VHfTaS6 (P3m1)

VHfTaS6 was built from VHfTaSe6 (P3m1; itself made from HfSe2 by substitution) by replacing Se by S.

VASP relaxed the cell in PBE+D3(BJ), with PBE PAW potentials (S, V_sv, Hf_pv, Ta_pv), a 500 eV cutoff, Gaussian smearing of 0.1 eV. That geometry also served for LDA (GPAW).

Computing times, on virtual CPUs of a shared server
Method | k-points | One run
PBE+D3(BJ) (VASP) | 10×10×2 | not given
LDA (GPAW) | 10×10×2 | 4.7 min on 2 CPUs
r2SCAN (VASP) | 10×10×2 | not given
One run is the wall time to compute the 9-atom cell from scratch, at fixed geometry with those k-points, plus any analysis of its bands, orbitals and charges, which differs between methods.

The density of states is a broadened average over interpolated bands, and can be 20% or more from the value at the Fermi level itself. The formation energy's elemental references include the S8 molecule. The spins were started parallel, and another order may lie lower.

The crystal is trigonal (P3m1). Its primitive cell in extended XYZ format, in Å:
9
Lattice="-1.6972 2.9396 0 -1.6972 -2.9396 0 0 0 16.9493" pbc="T T T"
V 0 0 11.281
S -1.697 0.98 4.216
S -1.697 -0.98 1.485
S -1.697 0.98 9.914
S -1.697 -0.98 7.248
S -1.697 0.98 15.344
S -1.697 -0.98 12.64
Hf 0 0 16.886
Ta 0 0 5.732

Property | Method and value
Formation energy (eV/atom) | PBE+D3(BJ) gives −1.220
Spin moment per atom (μB) | PBE+D3(BJ) gives 0.12, LDA gives 0.09
Volume per atom (Å³) | PBE+D3(BJ) gives 18.79
Density of states at E_F (states/eV per atom) | PBE+D3(BJ) gives 0.35, LDA gives 0.44

It has no band gap in PBE+D3(BJ), and the states at the Fermi level are mainly V d and Ta d. Local-orbital PBE in the program CP2K has no result, as it failed a test of convergence.